Computed properties of Ni2AuAg (P2/m)

Ni2AuAg was derived from Pt2AuAg (P2/m; itself made from PtAu by substitution) by replacing Pt by Ni.

PBEsol: plane-wave DFT (Quantum ESPRESSO), gave the structure
MACE-MPA-0: machine-learned potential, relaxed for itself

Computing times, on virtual CPUs of a shared server
Method | k-points | One run
PBEsol (Quantum ESPRESSO) | 9×14×9 | 3.6 min on 16 CPUs
MACE-MPA-0 | n/a | under 1 s on 1 CPU
One run is the wall time to compute the 4-atom cell from scratch, at fixed geometry with those k-points, plus any analysis of its bands, orbitals and charges, which differs between methods.

The density of states is a broadened average over interpolated bands, and can be 20% or more from the value at the Fermi level itself. The Fermi velocity is from interpolated bands, which at times puts it 10 to 20% too low. The spins were started parallel, and another order may lie lower.

The crystal is monoclinic (P2/m). Its primitive cell in extended XYZ format, in Å:
4
Lattice="4.7311 0 0.0009 0 2.725 0 -1.591 0 4.2668" pbc="T T T"
Ag 2.366 1.362 0
Ni 1.57 0 2.134
Ni -0.796 1.362 2.133
Au 0 0 0

Property | Method and value
Formation energy (eV/atom) | PBEsol gives 0.218, MACE-MPA-0 gives 0.221
Spin moment per atom (μB) | PBEsol gives 0.19
Volume per atom (Å³) | PBEsol gives 13.75, MACE-MPA-0 gives 14.60
Bulk modulus (GPa) | MACE-MPA-0 gives 138
Density of states at E_F (states/eV per atom) | PBEsol gives 1.10
Mean Fermi velocity (10⁵ m/s) | PBEsol gives 2.8

It has no band gap in PBEsol, and the states at the Fermi level are mainly Ni d.

At 0 K, MACE-MPA-0 finds a vibration that is very soft or unstable. In PBEsol it is unstable against its elements.